Relaxed structures: YSc2Ir3

Films of YSc2Ir3 were cut with (110) or (101) faces. Each has the bulk's composition, and bare surfaces. Indices refer to the conventional cell of the ordered crystal (P4/mmm). On the cubic axes of the simpler crystal in which Sc and Y aren't told apart, (110) is of the type {110} and (101) is of the type {310}. The in-plane lattice was held at the bulk's, and all atoms relaxed.

YSc2Ir3 (P4/mmm), relaxed in PBEsol (GPAW):
{"group": "P4/mmm", "cell": {"a": 3.225, "c": 9.942}, "sites": [["Ir", "1d", 0.5, 0.5, 0.5], ["Ir", "2h", 0.5, 0.5, 0.1845], ["Sc", "2g", 0, 0, 0.3396], ["Y", "1a", 0, 0, 0]]}

The (110) surface of YSc2Ir3 (P4/mmm), 9.2 Å film, relaxed in r2SCAN (VASP):
24
Lattice="9.9998 0 0 0 4.6137 0 0 0 19.8857" pbc="T T F"
Y 0 2.307 6.187
Sc 3.392 2.307 6.493
Sc 6.608 2.307 6.493
Ir 1.864 0 6.594
Ir 8.136 0 6.594
Ir 5 0 6.692
Y 0 0 8.724
Ir 1.79 2.307 8.728
Ir 8.21 2.307 8.728
Sc 3.368 0 8.807
Sc 6.632 0 8.807
Ir 5 2.307 8.788
Ir 5 0 11.098
Sc 3.368 2.307 11.079
Sc 6.632 2.307 11.079
Ir 1.79 0 11.157
Ir 8.21 0 11.157
Y 0 2.307 11.162
Ir 5 2.307 13.194
Ir 1.864 2.307 13.291
Ir 8.136 2.307 13.291
Sc 3.392 0 13.392
Sc 6.608 0 13.392
Y 0 0 13.698

The (110) surface of YSc2Ir3 (P4/mmm), 9.2 Å film, relaxed in PBEsol (GPAW):
24
Lattice="9.9473 0 0 0 4.5597 0 0 0 19.8857" pbc="T T F"
Y 0 2.28 6.23
Sc 3.376 2.28 6.525
Sc 6.571 2.28 6.525
Ir 1.851 0 6.649
Ir 8.097 0 6.649
Ir 4.974 0 6.734
Y 0 0 8.743
Ir 1.78 2.28 8.74
Ir 8.167 2.28 8.74
Sc 3.351 0 8.824
Sc 6.596 0 8.824
Ir 4.974 2.28 8.797
Ir 1.78 0 11.146
Ir 4.974 0 11.088
Ir 8.167 0 11.146
Y 0 2.28 11.143
Sc 3.351 2.28 11.062
Sc 6.596 2.28 11.062
Ir 1.851 2.28 13.237
Ir 4.974 2.28 13.152
Ir 8.097 2.28 13.237
Sc 3.376 0 13.361
Sc 6.571 0 13.361
Y 0 0 13.656

The (101) surface of YSc2Ir3 (P4/mmm), 12.3 Å film, relaxed in r2SCAN (VASP):
24
Lattice="10.5186 0 0 0 3.2624 0 0 0 24.3385" pbc="T T F"
Sc 6.004 0 6.601
Ir 1.414 1.631 6.795
Y 9.674 0 7.279
Ir 4.273 1.631 7.628
Ir 7.314 1.631 8.316
Sc 2.241 0 8.648
Sc 5.284 0 9.615
Ir 0.171 1.631 9.569
Y 8.467 0 10.523
Ir 3.224 1.631 10.694
Sc 1.123 0 11.642
Ir 6.257 1.631 11.652
Sc 4.234 0 12.696
Ir 9.618 1.631 12.686
Ir 2.133 1.631 13.645
Y 7.408 0 13.816
Sc 0.074 0 14.724
Ir 5.186 1.631 14.769
Sc 3.116 0 15.691
Ir 8.561 1.631 16.022
Ir 1.084 1.631 16.71
Y 6.201 0 17.06
Ir 3.943 1.631 17.544
Sc 9.872 0 17.737

The (101) surface of YSc2Ir3 (P4/mmm), 12.3 Å film, relaxed in PBEsol (GPAW):
24
Lattice="10.4566 0 0 0 3.2242 0 0 0 24.3385" pbc="T T F"
Sc 5.951 0 6.644
Ir 1.405 1.612 6.866
Y 9.608 0 7.323
Ir 4.222 1.612 7.661
Ir 7.249 1.612 8.355
Sc 2.217 0 8.701
Sc 5.245 0 9.633
Ir 0.15 1.612 9.591
Y 8.407 0 10.535
Ir 3.206 1.612 10.717
Sc 1.11 0 11.647
Ir 6.22 1.612 11.66
Sc 4.216 0 12.691
Ir 9.562 1.612 12.678
Ir 2.12 1.612 13.621
Y 7.375 0 13.803
Sc 0.081 0 14.705
Ir 5.175 1.612 14.747
Sc 3.108 0 15.637
Ir 8.533 1.612 15.984
Ir 1.103 1.612 16.678
Y 6.174 0 17.015
Ir 3.921 1.612 17.473
Sc 9.831 0 17.694
